Relaxed structures: RbH

One point defect at a time was put into RbH: H vacancy; Rb vacancy. The perfect cell has 32 atoms. Its lattice was held, and the atoms relaxed.

RbH (Fm-3m), relaxed in PBEsol (GPAW):
{"group": "Fm-3m", "cell": {"a": 5.907}, "sites": [["H", "4a", 0, 0, 0], ["Rb", "4b", 0, 0, 0.5]]}

A neutral H vacancy in RbH (Fm-3m), 32-atom cell, spin-polarized, relaxed in PBEsol (GPAW):
{"group": "Im-3m", "cell": {"a": 11.813}, "sites": [["H", "6b", 0, 0, 0.5], ["H", "24h", 0, 0.2515, 0.2515], ["Rb", "8c", 0.25, 0.25, 0.25], ["Rb", "12d", 0, 0.25, 0.5], ["Rb", "12e", 0, 0, 0.2588]]}

A neutral Rb vacancy in RbH (Fm-3m), 32-atom cell, spin-polarized, relaxed in PBEsol (GPAW):
{"group": "Im-3m", "cell": {"a": 11.813}, "sites": [["H", "8c", 0.25, 0.25, 0.25], ["H", "12d", 0, 0.25, 0.5], ["H", "12e", 0, 0, 0.2674], ["Rb", "6b", 0, 0, 0.5], ["Rb", "24h", 0, 0.2455, 0.2455]]}
